Relaxed structures: HgIn2Te4

The In and Hg atoms of HgIn2Te4 were arranged in different patterns on the sites that they share. All patterns used one cell of 14 atoms with 6 of these sites, and the atoms and the lattice relaxed.

HgIn2Te4 (C2), relaxed in r2SCAN (our DFT code):
{"group": "C2", "cell": {"a": 8.99, "b": 12.559, "c": 6.358, "beta": 134.97}, "sites": [["Hg", "2a", 0, 0, 0], ["In", "2a", 0, 0.4999, 0], ["In", "2b", 0, 0.75, 0.5], ["Te", "4c", 0.2258, 0.3632, 0.4946], ["Te", "4c", 0.2315, 0.1369, 0.9575]]}

HgIn2Te4 (C2), relaxed in PBEsol (our DFT code):
{"group": "C2", "cell": {"a": 8.817, "b": 12.382, "c": 6.238, "beta": 134.95}, "sites": [["Hg", "2a", 0, 0, 0], ["In", "2a", 0, 0.4999, 0], ["In", "2b", 0, 0.7501, 0.5], ["Te", "4c", 0.2188, 0.3602, 0.4971], ["Te", "4c", 0.2223, 0.1398, 0.9415]]}

HgIn2Te4 (C2), relaxed in LDA (CP2K):
{"group": "C2", "cell": {"a": 8.763, "b": 12.304, "c": 6.2, "beta": 134.95}, "sites": [["Hg", "2a", 0, 0, 0], ["In", "2a", 0, 0.4999, 0], ["In", "2b", 0, 0.75, 0.5], ["Te", "4c", 0.2178, 0.3599, 0.4965], ["Te", "4c", 0.2219, 0.1402, 0.9401]]}

HgIn2Te4 (Fmm2), relaxed in r2SCAN (our DFT code):
{"group": "Fmm2", "cell": {"a": 8.867, "b": 8.873, "c": 12.826}, "sites": [["Hg", "4a", 0, 0, 0.2502], ["In", "8b", 0.25, 0.25, 0.5], ["Te", "8c", 0, 0.2241, 0.635], ["Te", "8d", 0.2237, 0, 0.8649]]}

HgIn2Te4 (Fmm2), relaxed in PBEsol (our DFT code):
{"group": "Fmm2", "cell": {"a": 8.742, "b": 8.753, "c": 12.526}, "sites": [["Hg", "4a", 0, 0, 0.2503], ["In", "8b", 0.25, 0.25, 0.4999], ["Te", "8c", 0, 0.2177, 0.6393], ["Te", "8d", 0.217, 0, 0.8606]]}

HgIn2Te4 (Fmm2), relaxed in LDA (CP2K):
{"group": "Fmm2", "cell": {"a": 8.693, "b": 8.703, "c": 12.449}, "sites": [["Hg", "4a", 0, 0, 0.2503], ["In", "8b", 0.25, 0.25, 0.4999], ["Te", "8c", 0, 0.217, 0.6394], ["Te", "8d", 0.2164, 0, 0.8606]]}

HgIn2Te4 (Ama2), relaxed in r2SCAN (our DFT code):
{"group": "Ama2", "cell": {"a": 9.014, "b": 8.974, "c": 12.596}, "sites": [["Hg", "4a", 0, 0, 0.9899], ["In", "4a", 0, 0, 0.5086], ["In", "4b", 0.25, 0.2624, 0.2502], ["Te", "4b", 0.25, 0.0307, 0.8596], ["Te", "4b", 0.25, 0.4867, 0.8683], ["Te", "8c", 0.0198, 0.2546, 0.6367]]}

HgIn2Te4 (Ama2), relaxed in PBEsol (our DFT code):
{"group": "Ama2", "cell": {"a": 8.852, "b": 8.804, "c": 12.408}, "sites": [["Hg", "4a", 0, 0, 0.9905], ["In", "4a", 0, 0, 0.5083], ["In", "4b", 0.25, 0.2621, 0.2502], ["Te", "4b", 0.25, 0.0382, 0.8572], ["Te", "4b", 0.25, 0.4779, 0.8646], ["Te", "8c", 0.0278, 0.2562, 0.6395]]}

HgIn2Te4 (Ama2), relaxed in LDA (CP2K):
{"group": "Ama2", "cell": {"a": 8.794, "b": 8.754, "c": 12.328}, "sites": [["Hg", "4a", 0, 0, 0.9915], ["In", "4a", 0, 0, 0.5076], ["In", "4b", 0.25, 0.2622, 0.2503], ["Te", "4b", 0.25, 0.0386, 0.8572], ["Te", "4b", 0.25, 0.4771, 0.8637], ["Te", "8c", 0.0287, 0.2554, 0.6398]]}

HgIn2Te4 (Aem2), relaxed in r2SCAN (our DFT code):
{"group": "Aem2", "cell": {"a": 8.989, "b": 8.995, "c": 12.578}, "sites": [["Hg", "4b", 0.5, 0, 0.007], ["In", "4a", 0, 0, 0.4939], ["In", "4c", 0.2541, 0.25, 0.2502], ["Te", "4c", 0.02, 0.25, 0.6328], ["Te", "4c", 0.4768, 0.25, 0.6405], ["Te", "8d", 0.2507, 0.0216, 0.8628]]}

HgIn2Te4 (Aem2), relaxed in PBEsol (our DFT code):
{"group": "Aem2", "cell": {"a": 8.821, "b": 8.825, "c": 12.39}, "sites": [["Hg", "4b", 0.5, 0, 0.0055], ["In", "4a", 0, 0, 0.4949], ["In", "4c", 0.2544, 0.25, 0.2503], ["Te", "4c", 0.0286, 0.25, 0.6372], ["Te", "4c", 0.4691, 0.25, 0.6424], ["Te", "8d", 0.2516, 0.03, 0.8599]]}

HgIn2Te4 (Aem2), relaxed in LDA (CP2K):
{"group": "Aem2", "cell": {"a": 8.767, "b": 8.769, "c": 12.312}, "sites": [["Hg", "4b", 0.5, 0, 0.0048], ["In", "4a", 0, 0, 0.4954], ["In", "4c", 0.2538, 0.25, 0.2503], ["Te", "4c", 0.0298, 0.25, 0.6377], ["Te", "4c", 0.469, 0.25, 0.6427], ["Te", "8d", 0.251, 0.0307, 0.8596]]}
